Crystal record: Ti2Ni21C6 (Fm-3m)

The starting structure is that of Ti2Ni21B6 (Fm-3m), with B replaced by C.

VASP relaxed the atoms and the lattice in PBE, with PBE PAW potentials (C, Ti_pv, Ni_pv), a 520 eV cutoff, Gaussian smearing of 0.1 eV and 5×5×5 k-points along the computed cell's own vectors. The spins are collinear and spin–orbit coupling is left out, so no moment has an orbital part. An atom's moment is the part within a sphere round it, so the atoms' moments needn't add up to the cell's.

Computing times, on virtual CPUs of a shared server
Method | k-points | Work | Runs | Total CPU time
PBE (VASP) | 5×5×5 | 1 cell of 29 atoms, relaxed | 2 | 94 min
A total includes any relaxation, mostly from another method's geometry, and further runs for band edges, spin states, other properties or references, whose cells and meshes can differ.

The PBE formation energy is against the pure elements, each relaxed by the same method, and has no fitted corrections. In a test on known compounds, such values lay typically 0.05 eV per atom from measured enthalpies, and over 0.18 in one case of ten. It doesn't show whether the crystal is stable against other compounds.

The crystal is cubic (Fm-3m). Its 29-atom cell in fractional coordinates:
a, b, c = 7.339, 7.339, 7.339 Å; α, β, γ = 60°, 60°, 60°
C 0.7353 0.7353 0.2647
C 0.2647 0.7353 0.2647
C 0.7353 0.2647 0.2647
C 0.2647 0.2647 0.7353
C 0.7353 0.2647 0.7353
C 0.2647 0.7353 0.7353
Ti 0.75 0.75 0.75
Ti 0.25 0.25 0.25
Ni 0 0 0
Ni 0.6158 0.6158 0.1527
Ni 0.6158 0.1527 0.6158
Ni 0.1527 0.6158 0.6158
Ni 0.6158 0.6158 0.6158
Ni 0.3842 0.3842 0.8473
Ni 0.3842 0.8473 0.3842
Ni 0.8473 0.3842 0.3842
Ni 0.3842 0.3842 0.3842
Ni 0 0 0.3396
Ni 0.6604 0 0.3396
Ni 0 0.6604 0.3396
Ni 0.6604 0.3396 0
Ni 0 0.3396 0
Ni 0 0.3396 0.6604
Ni 0.3396 0.6604 0
Ni 0.3396 0 0.6604
Ni 0.3396 0 0
Ni 0 0 0.6604
Ni 0 0.6604 0
Ni 0.6604 0 0

Spin moments in μB, in the same order of atoms:
PBE: 0.00 0.00 0.00 0.00 0.00 0.00 0.00 0.00 0.00 0.00 0.00 0.00 0.00 0.00 0.00 0.00 0.00 0.00 0.00 0.00 0.00 0.00 0.00 0.00 0.00 0.00 0.00 0.00 0.00

Property | Method and value
Net spin moment of the 29-atom cell | PBE gives 0.00 μB
Formation energy | PBE gives −0.009 eV/atom
Volume | PBE gives 9.64 Å³ per atom

In PBE the state given has no atom with a moment of 0.1 μB or more, and no gap or one of under 0.1 eV. Its spins started with sizes of 1.5 μB on Ni. The crystal was relaxed from a start with parallel spins. No antiparallel start was tried, and one might keep its moments. The relaxation kept the symmetry of the atoms and their starting spins. Any distortions of under 0.02 Å were then averaged out.